Monoclinic HfZrMoO6 from first principles

HfZrMoO6 was built from Zr2MoO6 (P-1) by replacing 50% of the Zr by Hf in an ordered pattern.

Structure relaxed by r2SCAN in the program VASP. Relaxed separately: PBEsol (VASP) and the machine-learned potential MACE-MPA-0+D3(BJ).

Computing times, on virtual CPUs of a shared AMD EPYC server
Method | k-points | One run
r2SCAN (VASP) | 7×6×7 | not given
PBEsol (VASP) | 7×6×7 | not given
r2SCAN+rVV10 (VASP) | 7×6×7 | not given
MS0 (VASP) | 7×6×7 | not given
HSE06 (VASP) | 4×3×4 | not given
MACE-MPA-0+D3(BJ) | n/a | under 1 s on 1 CPU
PBEsol+DMFT (w2dynamics) | 10×10×10 | 16 min on 8 CPUs
One run is the wall time to compute the 9-atom cell from scratch, at fixed geometry with those k-points, plus any analysis of its bands, orbitals and charges, which differs between methods. DMFT's k-points and times are for primitive cells, which can have fewer atoms, and one run covers its bands and all the iterations of its loop.

r2SCAN often misses the gap of magnetic compounds like this one. Optical values are for the mean permittivity over polarisations, from direct transitions, broadened by 0.1 eV or more, and lack excitons, local fields and phonons. They have a k-mesh of their own (10×8×10), which can leave them a few per cent off. In tests on transparent crystals, the index at 589 nm was typically 11% too high in PBEsol and 6% too high in r2SCAN. Where d or f shells are partly filled, semilocal DFT can put their empty levels several eV too low, or make an insulator a metal, and the spectrum is then far off. In tests on known crystals, the index and extinction at 193 nm were typically 0.1 off, and at times 0.6. The spins were started parallel, and another order may lie lower.

The crystal is monoclinic (Cm). Its primitive cell in extended XYZ format, in Å:
9
Lattice="3.3127 -0.0066 0.0246 0.0081 4.0599 0.0086 1.6047 1.9726 7.493" pbc="T T T"
O 1.622 4.78 5.939
O 3.304 1.26 1.595
O 1.639 3.983 3.464
O 3.287 2.044 4.021
O 1.656 3.197 0.893
O 3.269 2.821 6.659
Hf 1.641 2.011 2.584
Zr 3.284 4.01 4.939
Mo 3.321 4.051 0.045

Hf has 7 O at 2.07 to 2.26 Å; Zr has 7 O at 2.09 to 2.28 Å; Mo has 6 O at 2.01 to 2.05 Å.

Property | Method and value
Formation energy (eV/atom) | r2SCAN gives −3.176, PBEsol gives −2.953
Spin moment per atom (μB) | r2SCAN gives 0.22, PBEsol gives 0.22
Volume per atom (Å³) | r2SCAN gives 11.17, PBEsol gives 11.02, MACE-MPA-0+D3(BJ) gives 11.53
Reflectance at 589 nm (%) | r2SCAN gives 17.1, PBEsol gives 20.2
Refractive index at 589 nm | r2SCAN gives 2.41, PBEsol gives 2.58
Extinction coefficient at 193 nm | r2SCAN gives 0.90, PBEsol gives 1.05
Bulk modulus (GPa) | MACE-MPA-0+D3(BJ) gives 206

It has no band gap in r2SCAN. Dynamical mean-field theory (PBEsol+DMFT in w2dynamics; U = 3.7 eV and J = 0.53 eV on Mo d; a static U of 8 eV on O p) describes the paramagnet at 600 K. Such results depend on U and J, and some true Mott insulators stay metals. The paramagnet is a bad metal, in which d electrons of Mo scatter too strongly to form quasiparticles, so it has no mass enhancement. It has unscreened d moments of up to 1.8 μB.

At 0 K, MACE-MPA-0+D3(BJ) finds no imaginary vibration in a supercell of 72 atoms.